Crystal record: Sr2ZrSnO6 (C2/m)

This crystal was modelled from SrSnO3 (Imma) by replacing 50% of the Sn by Zr in an ordered pattern.

Method
Quantum ESPRESSO relaxed the cell in PBEsol, with GBRV 1.5 ultrasoft PBEsol pseudopotentials, cutoffs of 60 Ry for the orbitals and 480 Ry for the density, and Gaussian smearing of 0.02 eV. That geometry also served for the hybrid PBE0@PBE (GPAW) and rSCAN (VASP). A copy was also relaxed with the machine-learned potential MACE-MPA-0+D3(BJ).

Computing times, on virtual CPUs of a shared server
Method | k-points | One run
PBEsol (Quantum ESPRESSO) | 6×6×6 | 2.2 min on 8 CPUs
rSCAN (VASP) | 6×6×6 | not given
PBE0@PBE (GPAW) | 4×4×4 | not given
MACE-MPA-0+D3(BJ) | n/a | 3.5 s on 1 CPU
One run is the wall time to compute the 10-atom cell from scratch, at fixed geometry with those k-points, plus any analysis of its bands, orbitals and charges, which differs between methods.

Properties
Property | Method and value
Band gap (eV) | PBEsol gives 3.97, PBE0@PBE gives 6.65, rSCAN gives 4.59
Formation energy (eV/atom) | PBEsol gives −2.880, MACE-MPA-0+D3(BJ) gives −3.017
Volume per atom (Å³) | PBEsol gives 13.47, MACE-MPA-0+D3(BJ) gives 13.78
Bulk modulus (GPa) | MACE-MPA-0+D3(BJ) gives 152
Harmonic-mean electron mass (m_e) | PBEsol gives 0.506

In PBEsol the gap is direct; the valence edge is mainly O p; the conduction edge is mainly Zr d and Sn s.

Stability
At 0 K, MACE-MPA-0+D3(BJ) finds it unstable, with imaginary vibration in a supercell of 80 atoms (down to 72i cm⁻¹). Its PBEsol energy of mixing from SrSnO3 and SrZrO3 in the Imma structure is −18 meV/atom.

Structure
The crystal is monoclinic, C2/m (No. 12), with a = 9.937 Å, b = 5.756 Å, c = 5.782 Å, β = 125.5°. Its sites are O 8j (0.457, 0.249, 0.206), 4i (0.251, 0, 0.672); Sr 4i (0.249, 0, 0.239); Zr 2c (0, 0, 1/2); Sn 2b (0, 1/2, 0). Sr has 5 O at 2.49 to 2.61 Å; Zr has 6 O at 2.08 Å; Sn has 6 O at 2.06 to 2.07 Å.